PtS2O6F2 (P-3)

The starting structure is a calculated one from the Alexandria database (agm004579353).

How was it computed?
r2SCAN+rVV10: meta-GGA DFT (VASP), gave the structure
rev-vdW-DF2: plane-wave DFT (VASP), relaxed for itself

Computing times, on virtual CPUs of a shared AMD EPYC server
Method | k-points | One run
r2SCAN+rVV10 (VASP) | 7×7×4 | 3.2 min on 6 CPUs
rev-vdW-DF2 (VASP) | 7×7×4 | 3.4 min on 16 CPUs
LAK (VASP) | 7×7×4 | 7.2 min on 2 CPUs
TM (VASP) | 7×7×4 | 5.8 min on 2 CPUs
One run is the wall time to compute the 11-atom cell from scratch, at fixed geometry with those k-points, plus any analysis of its bands, orbitals and charges, which differs between methods.

A machine-learned potential finds that this structure, once disturbed, distorts and gains at least 135 meV per atom. The formation energy's elemental references include the S8 molecule.

Where are the atoms?
The crystal is trigonal (P-3). Its primitive cell in extended XYZ format, in Å:
11
Lattice="4.9737 0 0 -2.4869 4.3074 0 0 0 6.8928" pbc="T T T"
O -0.727 1.666 1.308
O 3.214 2.642 5.585
O 1.408 2.845 1.308
O 1.079 1.462 5.585
O -0.681 4.104 1.308
O 3.168 0.203 5.585
F 0 2.872 3.214
F 2.487 1.436 3.679
S 0 2.872 1.648
S 2.487 1.436 5.245
Pt 0 0 0

Pt has 6 O at 2.24 Å; S has 1 F at 1.57 and 3 O at 1.45 Å.

What does the calculation predict?
Property | r2SCAN+rVV10 | rev-vdW-DF2
Formation energy (eV/atom) | −1.184 | n/a
Volume per atom (Å³) | 13.42 | 13.91

It has no band gap in r2SCAN+rVV10.